Computed properties of B4N3P (R-3m)

The starting structure is that of BN (P6_3/mmc), with 1/4 of the N replaced by P in one ordered arrangement.

Method
r2SCAN+D3(BJ): meta-GGA DFT (VASP), gave the structure
HSE06@PBE: hybrid DFT (GPAW), at the r2SCAN+D3(BJ) geometry
PBE+D3(BJ): plane-wave DFT (GPAW), relaxed for itself

Computing times, on virtual CPUs of a shared server
Method | k-points | One run
r2SCAN+D3(BJ) (VASP) | 5×5×5 | not given
r2SCAN+D3(BJ) (GPAW) | 5×5×5 | 10 min on 4 CPUs
PBE+D3(BJ) (GPAW) | 5×5×5 | 5.6 min on 2 CPUs
GLLB-SC (GPAW) | 5×5×5 | 6.3 min on 2 CPUs
HSE06@PBE (GPAW) | 3×3×3 | 4.3 min on 4 CPUs
One run is the wall time to compute the 16-atom cell from scratch, at fixed geometry with those k-points, plus any analysis of its bands, orbitals and charges, which differs between methods.

The formation energy's elemental references include orthorhombic P.

Structure
The crystal is trigonal (R-3m). Its primitive cell in POSCAR format:
B4N3P
1.0
4.4379 -2.5738 0.4235
4.4379 2.5738 0.4235
-3.6927 0 7.4118
B N P
8 6 2
Direct
0.5795 0.5795 0.2738
0.9012 0.9012 0.7036
0.5795 0.1149 0.2738
0.8851 0.4205 0.7262
0.1149 0.5795 0.2738
0.4205 0.8851 0.7262
0.0988 0.0988 0.2964
0.4205 0.4205 0.7262
0.2319 0.7329 0.6977
0.7681 0.2671 0.3023
0.7329 0.7329 0.6977
0.2671 0.2671 0.3023
0.7329 0.2319 0.6977
0.2671 0.7681 0.3023
0.2834 0.2834 0.8501
0.7166 0.7166 0.1499

Properties
Band gap (eV): r2SCAN+D3(BJ) gives 2.93, HSE06@PBE gives 3.65, PBE+D3(BJ) gives 2.38
Formation energy (eV/atom): r2SCAN+D3(BJ) gives −0.843, PBE+D3(BJ) gives −0.708
Volume per atom (Å³): r2SCAN+D3(BJ) gives 11.09, PBE+D3(BJ) gives 10.94
Harmonic-mean electron mass (m_e): r2SCAN+D3(BJ) gives 0.702

In r2SCAN+D3(BJ) the gap is indirect; the conduction edge is mainly B p.

Stability
At 0 K, the machine-learned potential PET-MAD-S 1.6+D3(BJ) finds almost no stiffness against one strain.